Relaxed structures: SnHgSe2

In SnHgSe2, a fraction x of the Hg atoms was replaced by Cd. Every composition used one cell of 16 atoms with 4 of these sites, and the atoms and the lattice relaxed.

SnHgSe2 (R3m), relaxed in HSE06+D3 (VASP):
{"group": "R3m", "cell": {"a": 4.197, "c": 24.326}, "sites": [["Hg", "3a", 0, 0, 0.9925], ["Se", "3a", 0, 0, 0.623], ["Se", "3a", 0, 0, 0.8314], ["Sn", "3a", 0, 0, 0.1107]]}

SnHgSe2 (R3m), relaxed in rev-vdW-DF2 (VASP):
{"group": "R3m", "cell": {"a": 4.221, "c": 23.902}, "sites": [["Hg", "3a", 0, 0, 0.0079], ["Se", "3a", 0, 0, 0.1645], ["Se", "3a", 0, 0, 0.3819], ["Sn", "3a", 0, 0, 0.888]]}

SnHgSe2 (R3m), relaxed in BEEF-vdW (VASP):
{"group": "R3m", "cell": {"a": 4.338, "c": 25.76}, "sites": [["Hg", "3a", 0, 0, 0.9923], ["Se", "3a", 0, 0, 0.6262], ["Se", "3a", 0, 0, 0.8287], ["Sn", "3a", 0, 0, 0.1105]]}

Sn4CdHg3Se8 (R3m), relaxed in rev-vdW-DF2 (VASP):
{"group": "R3m", "cell": {"a": 8.422, "c": 23.927}, "sites": [["Cd", "3a", 0, 0, 0.0123], ["Hg", "9b", 0.0018, 0.5009, 0.0069], ["Se", "3a", 0, 0, 0.1638], ["Se", "3a", 0, 0, 0.3828], ["Se", "9b", 0.0017, 0.5009, 0.3817], ["Se", "9b", 0.1675, 0.335, 0.4977], ["Sn", "3a", 0, 0, 0.8889], ["Sn", "9b", 0.0001, 0.5001, 0.8875]]}

Sn4CdHg3Se8 (R3m), relaxed in r2SCAN+D3(BJ) (VASP):
{"group": "R3m", "cell": {"a": 8.341, "c": 23.986}, "sites": [["Cd", "3a", 0, 0, 0.0125], ["Hg", "9b", 0.0022, 0.5011, 0.0057], ["Se", "3a", 0, 0, 0.1656], ["Se", "3a", 0, 0, 0.381], ["Se", "9b", 0.0031, 0.5015, 0.38], ["Se", "9b", 0.1675, 0.3349, 0.4995], ["Sn", "3a", 0, 0, 0.8899], ["Sn", "9b", 0.0001, 0.5001, 0.8883]]}

Sn4CdHg3Se8 (R3m), relaxed in BEEF-vdW (VASP):
{"group": "R3m", "cell": {"a": 8.652, "c": 25.812}, "sites": [["Cd", "3a", 0, 0, 0.0047], ["Hg", "9b", 0.168, 0.336, 0.3426], ["Se", "3a", 0, 0, 0.1716], ["Se", "3a", 0, 0, 0.3738], ["Se", "9b", 0.1673, 0.3346, 0.5042], ["Se", "9b", 0.1695, 0.3391, 0.707], ["Sn", "3a", 0, 0, 0.8878], ["Sn", "9b", 0.0002, 0.5001, 0.8899]]}

Sn2CdHgSe4 (Pm), relaxed in HSE06+D3 (VASP) (doubtful: two programs disagree under rev-vdW-DF2):
{"group": "Pm", "cell": {"a": 7.252, "b": 4.19, "c": 8.462, "beta": 106.55}, "sites": [["Cd", "1b", 0.5104, 0.5, 0.0312], ["Hg", "1a", 0.0057, 0, 0.0199], ["Se", "1a", 0.1693, 0, 0.5037], ["Se", "1a", 0.3756, 0, 0.1311], ["Se", "1b", 0.6672, 0.5, 0.5034], ["Se", "1b", 0.8782, 0.5, 0.1318], ["Sn", "1a", 0.8889, 0, 0.666], ["Sn", "1b", 0.3892, 0.5, 0.6668]]}

Sn2CdHgSe4 (Pm), relaxed in rev-vdW-DF2 (VASP) (doubtful: two programs disagree under rev-vdW-DF2):
{"group": "Pm", "cell": {"a": 7.272, "b": 4.21, "c": 8.344, "beta": 106.92}, "sites": [["Cd", "1b", 0.5142, 0.5, 0.0358], ["Hg", "1a", 0.003, 0, 0.0169], ["Se", "1a", 0.1659, 0, 0.4929], ["Se", "1a", 0.3791, 0, 0.1427], ["Se", "1b", 0.6617, 0.5, 0.491], ["Se", "1b", 0.8859, 0.5, 0.148], ["Sn", "1a", 0.8864, 0, 0.6606], ["Sn", "1b", 0.3885, 0.5, 0.666]]}

Sn2CdHgSe4 (Pm), relaxed in r2SCAN+D3(BJ) (VASP) (doubtful: two programs disagree under rev-vdW-DF2):
{"group": "Pm", "cell": {"a": 7.204, "b": 4.173, "c": 8.356, "beta": 106.74}, "sites": [["Cd", "1b", 0.5147, 0.5, 0.0363], ["Hg", "1a", 0.0001, 0, 0.0121], ["Se", "1a", 0.1681, 0, 0.4985], ["Se", "1a", 0.3755, 0, 0.1373], ["Se", "1b", 0.6635, 0.5, 0.4958], ["Se", "1b", 0.8859, 0.5, 0.1429], ["Sn", "1a", 0.887, 0, 0.662], ["Sn", "1b", 0.3899, 0.5, 0.6688]]}

Sn2CdHgSe4 (Pm), relaxed in BEEF-vdW (VASP):
{"group": "Pm", "cell": {"a": 7.474, "b": 4.316, "c": 8.943, "beta": 106.1}, "sites": [["Cd", "1b", 0.5039, 0.5, 0.0193], ["Hg", "1a", 0.0132, 0, 0.0329], ["Se", "1a", 0.1718, 0, 0.5108], ["Se", "1a", 0.379, 0, 0.1209], ["Se", "1b", 0.6699, 0.5, 0.5124], ["Se", "1b", 0.868, 0.5, 0.122], ["Sn", "1a", 0.89, 0, 0.6707], ["Sn", "1b", 0.3887, 0.5, 0.6648]]}

Sn4Cd3HgSe8 (R3m), relaxed in rev-vdW-DF2 (VASP):
{"group": "R3m", "cell": {"a": 8.4, "c": 23.965}, "sites": [["Cd", "9b", 0.1682, 0.3364, 0.3445], ["Hg", "3a", 0, 0, 0.0041], ["Se", "3a", 0, 0, 0.1644], ["Se", "3a", 0, 0, 0.3796], ["Se", "9b", 0.002, 0.501, 0.1636], ["Se", "9b", 0.1683, 0.3366, 0.7154], ["Sn", "3a", 0, 0, 0.8859], ["Sn", "9b", 0.1668, 0.3336, 0.2216]]}

Sn4Cd3HgSe8 (R3m), relaxed in r2SCAN+D3(BJ) (VASP):
{"group": "R3m", "cell": {"a": 8.331, "c": 24.025}, "sites": [["Cd", "9b", 0.0042, 0.5021, 0.4888], ["Hg", "3a", 0, 0, 0.4981], ["Se", "3a", 0, 0, 0.1227], ["Se", "3a", 0, 0, 0.3335], ["Se", "9b", 0.0054, 0.5027, 0.1195], ["Se", "9b", 0.1677, 0.3353, 0.6682], ["Sn", "3a", 0, 0, 0.614], ["Sn", "9b", 0.0006, 0.5003, 0.611]]}

Sn4Cd3HgSe8 (R3m), relaxed in BEEF-vdW (VASP):
{"group": "R3m", "cell": {"a": 8.615, "c": 25.709}, "sites": [["Cd", "9b", 0.0014, 0.5007, 0.0084], ["Hg", "3a", 0, 0, 0.0114], ["Se", "3a", 0, 0, 0.1699], ["Se", "3a", 0, 0, 0.3732], ["Se", "9b", 0.0012, 0.5006, 0.1702], ["Se", "9b", 0.0046, 0.5023, 0.3741], ["Sn", "3a", 0, 0, 0.8902], ["Sn", "9b", 0.1669, 0.3338, 0.2221]]}

SnCdSe2 (R3m), relaxed in HSE06+D3 (VASP) (doubtful: two programs disagree under rev-vdW-DF2):
{"group": "R3m", "cell": {"a": 4.186, "c": 24.338}, "sites": [["Cd", "3a", 0, 0, 0.99], ["Se", "3a", 0, 0, 0.6231], ["Se", "3a", 0, 0, 0.8328], ["Sn", "3a", 0, 0, 0.1117]]}

SnCdSe2 (R3m), relaxed in rev-vdW-DF2 (VASP) (doubtful: two programs disagree under rev-vdW-DF2):
{"group": "R3m", "cell": {"a": 4.199, "c": 23.984}, "sites": [["Cd", "3a", 0, 0, 0.0101], ["Se", "3a", 0, 0, 0.1637], ["Se", "3a", 0, 0, 0.381], ["Sn", "3a", 0, 0, 0.8876]]}

SnCdSe2 (R3m), relaxed in r2SCAN+D3(BJ) (VASP) (doubtful: two programs disagree under rev-vdW-DF2):
{"group": "R3m", "cell": {"a": 4.169, "c": 24.029}, "sites": [["Cd", "3a", 0, 0, 0.0097], ["Se", "3a", 0, 0, 0.1653], ["Se", "3a", 0, 0, 0.3792], ["Sn", "3a", 0, 0, 0.8881]]}

SnCdSe2 (R3m), relaxed in BEEF-vdW (VASP):
{"group": "R3m", "cell": {"a": 4.3, "c": 25.582}, "sites": [["Cd", "3a", 0, 0, 0.01], ["Se", "3a", 0, 0, 0.1694], ["Se", "3a", 0, 0, 0.3741], ["Sn", "3a", 0, 0, 0.8888]]}
